Crystal record: CaMnPb (Imm2)

The starting structure is that of CaCuSn (Imm2), with Cu replaced by Mn, and Sn replaced by Pb.

Method
VASP relaxed the atoms and the lattice in PBE, with PBE PAW potentials (Ca_pv, Mn_pv, Pb_d), a 520 eV cutoff, Gaussian smearing of 0.1 eV and 6×6×6 k-points along the computed cell's own vectors. The spins are collinear and spin–orbit coupling is left out, so no moment has an orbital part. An atom's moment is the part within a sphere round it, so the atoms' moments needn't add up to the cell's. In a test, such moments on V to Ni lay typically 0.2 to 0.4 μB from measured ordered moments. In a test, a search of spin orders like the one below ended with antiparallel spins for three in four known antiferromagnets, and with parallel ones for seven in eight ferromagnets.

Computing times, on virtual CPUs of a shared server
Method | k-points | Work | Runs | Total CPU time
PBE (VASP) | 6×6×6 | 1 cell of 18 atoms, relaxed | 14 | 52 h
A total includes any relaxation, mostly from another method's geometry, and further runs for band edges, spin states, other properties or references, whose cells and meshes can differ.

The PBE formation energy is against the pure elements, each relaxed by the same method, and has no fitted corrections. In a test on known compounds, such values lay typically 0.05 eV per atom from measured enthalpies, and over 0.18 in one case of ten. It doesn't show whether the crystal is stable against other compounds.

Structure
The crystal is orthorhombic (Imm2). Its 18-atom cell in POSCAR format:
CaMnPb
1.0
-4.7416 0 0
0 0 -8.3101
2.3708 -11.6745 -4.155
Ca Mn Pb
6 6 6
Direct
0.3319 0.5693 0.6637
0.1663 0.846 0.3326
0 0.9215 0
0.5 0.517 0
0.6681 0.2331 0.3363
0.8337 0.1785 0.6674
0.2864 0.9834 0.5729
0.447 0.1966 0.894
0.7136 0.5562 0.4271
0.1183 0.5276 0.2366
0.553 0.0906 0.106
0.8817 0.7642 0.7634
0.9276 0.3863 0.8552
0.4074 0.909 0.8148
0.7604 0.8353 0.5208
0.2396 0.3561 0.4792
0.0724 0.2415 0.1448
0.5926 0.7238 0.1852

Spin moments in μB, in the same order of atoms:
PBE: −0.01 0.00 0.00 0.00 0.01 0.00 3.81 3.55 −3.81 3.81 −3.55 −3.81 −0.04 −0.01 0.00 0.00 0.04 0.01

Results
Property | Method and value
Net spin moment of the 18-atom cell | PBE gives 0.00 μB
Formation energy | PBE gives −0.072 eV/atom
Volume | PBE gives 25.56 Å³ per atom

In PBE the state given has antiparallel spins that cancel, and no gap or one of under 0.1 eV. Its spins started with sizes of 4 μB on Mn. The crystal was first relaxed from a start with parallel spins, and two other patterns of signs were then tried at that geometry. The lower lay 36 meV per atom of Mn below the first state, so it was relaxed in its turn and is the one given. The first had parallel spins, with a net moment of 24.47 μB for this cell. An order that wasn't tried may lie lower. The relaxation kept the symmetry of the atoms and their starting spins. Any distortions of under 0.02 Å were then averaged out.